Relaxed structures: Fe3Co2

Biaxial strain was applied to Fe3Co2 in the (001) plane. Positive strain is tensile. The atoms and the rest of the lattice relaxed, so that the only stress is the imposed one.

Fe3Co2 (I4/mmm), +0.75% biaxial strain in the (001) plane, spin-polarized, relaxed in PBEsol (VASP):
{"group": "I4/mmm", "cell": {"a": 2.82, "c": 13.924}, "sites": [["Co", "4e", 0, 0, 0.0995], ["Fe", "2b", 0, 0, 0.5], ["Fe", "4e", 0, 0, 0.3007]]}

Fe3Co2 (I4/mmm), +1.5% biaxial strain in the (001) plane, spin-polarized, relaxed in PBEsol (VASP):
{"group": "I4/mmm", "cell": {"a": 2.841, "c": 13.812}, "sites": [["Co", "4e", 0, 0, 0.0995], ["Fe", "2b", 0, 0, 0.5], ["Fe", "4e", 0, 0, 0.3007]]}

Fe3Co2 (I4/mmm), +2.25% biaxial strain in the (001) plane, spin-polarized, relaxed in PBEsol (VASP):
{"group": "I4/mmm", "cell": {"a": 2.862, "c": 13.705}, "sites": [["Co", "4e", 0, 0, 0.0996], ["Fe", "2b", 0, 0, 0.5], ["Fe", "4e", 0, 0, 0.3007]]}

Fe3Co2 (I4/mmm), +2.25% biaxial strain in the (001) plane, other dimensions held, spin-polarized, relaxed in PBEsol (VASP):
{"group": "I4/mmm", "cell": {"a": 2.862, "c": 14.043}, "sites": [["Co", "4e", 0, 0, 0.0994], ["Fe", "2b", 0, 0, 0.5], ["Fe", "4e", 0, 0, 0.3009]]}
